BaBi2Cr2O7 (C2)

The starting structure is that of BaSb2Al2O7 (R32), with Al replaced by Cr, and Sb replaced by Bi.

Method
VASP relaxed the atoms and the lattice in PBE+U, with PBE PAW potentials (O, Cr_pv, Ba_sv_GW, Bi), a 520 eV cutoff, Gaussian smearing of 0.05 eV, U = 3.7 eV on Cr d and 4×4×2 k-points along the computed cell's own vectors. r2SCAN was run once at that geometry, with no U, from the same starting spins. Its potential for Cr has the 3p shell in the core. The spins are collinear and spin–orbit coupling is left out, so no moment has an orbital part. An atom's moment is the part within a sphere round it, so the atoms' moments needn't add up to the cell's. In a test, such moments on V to Ni lay typically 0.2 to 0.4 μB from measured ordered moments. In a test, a search of spin orders like the one below ended with antiparallel spins for three in four known antiferromagnets, and with parallel ones for seven in eight ferromagnets.

Computing times, on virtual CPUs of a shared server
Method | k-points | Work | Runs | Total CPU time
PBE+U (VASP) | 4×4×2 | 1 cell of 24 atoms, relaxed | 24 | 26 h
r2SCAN (VASP) | 4×4×2 | 1 cell of 24 atoms, fixed geometry | 1 | 76 min
A total includes any relaxation, mostly from another method's geometry, and further runs for band edges, spin states, other properties or references, whose cells and meshes can differ.

A machine-learned potential finds that the relaxed structure, once disturbed, distorts and gains about 56 meV per atom or more. The PBE+U formation energy is against the pure elements, each relaxed by the same method but with no U on Cr. It includes the fitted corrections of Wang et al. (2021) that the Materials Project uses: −0.687 eV for each O and −1.999 eV for each Cr. In a test on known compounds, such values lay typically 0.05 eV per atom from measured enthalpies, and over 0.18 in one case of ten. It doesn't show whether the crystal is stable against other compounds.

Results
Property | Method and value
Net spin moment of the 24-atom cell | PBE+U gives 0.00 μB, r2SCAN gives 0.00 μB
Formation energy | PBE+U gives −1.985 eV/atom
Volume | PBE+U gives 18.52 Å³ per atom

In PBE+U the state given has antiparallel spins that cancel, and a gap at the computed k-points. Its spins started with sizes of 4 μB on Cr. The cell was doubled to hold this order. The crystal was first relaxed from a start with parallel spins, and two other patterns of signs were then tried at that geometry. The lower lay 144 meV per atom of Cr below the first state, so it was relaxed in its turn and is the one given. The first had parallel spins, with a net moment of 12.00 μB for this cell. An order that wasn't tried may lie lower. The relaxation kept the symmetry of the atoms and their starting spins. Any distortions of under 0.02 Å were then averaged out. The crystal started in the space group R32 and ended in C2. That change may belong to this one state at 0 K, and need not be seen in a sample.

Structure
The crystal is monoclinic (C2). Its 24-atom cell in POSCAR format:
BaBi2Cr2O7
1.0
-3.005 -5.2048 0
-2.8329 -1.8343 -7.8194
8.1841 -4.7251 -0.0461
O Cr Ba Bi
14 4 2 4
Direct
0.5454 0.2486 0.6917
0.0381 0.3216 0.5082
0.0699 0.2663 0.8873
0.8361 0.7337 0.6127
0.8597 0.6784 0.9918
0.8576 0 0
0.2939 0.7514 0.8083
0.0454 0.2486 0.1917
0.5381 0.3216 0.0082
0.5699 0.2663 0.3873
0.3361 0.7337 0.1127
0.3597 0.6784 0.4918
0.3576 0 0.5
0.7939 0.7514 0.3083
0.3753 0.2227 0.5231
0.098 0.7773 0.9769
0.8753 0.2227 0.0231
0.598 0.7773 0.4769
0.7374 0.5 0.75
0.2374 0.5 0.25
0.0881 0.8624 0.6415
0.4505 0.1376 0.8585
0.5881 0.8624 0.1415
0.9505 0.1376 0.3585

Spin moments in μB, in the same order of atoms:
PBE+U: −0.01 −0.03 0.02 0.02 −0.03 0.00 −0.01 0.01 0.03 −0.02 −0.02 0.03 0.00 0.01 2.85 2.85 −2.85 −2.85 0.00 0.00 −0.03 −0.03 0.03 0.03
r2SCAN: 0.01 −0.01 0.01 0.01 −0.01 0.00 0.01 −0.01 0.01 −0.01 −0.01 0.01 0.00 −0.01 2.71 2.71 −2.71 −2.71 0.00 0.00 −0.04 −0.04 0.04 0.04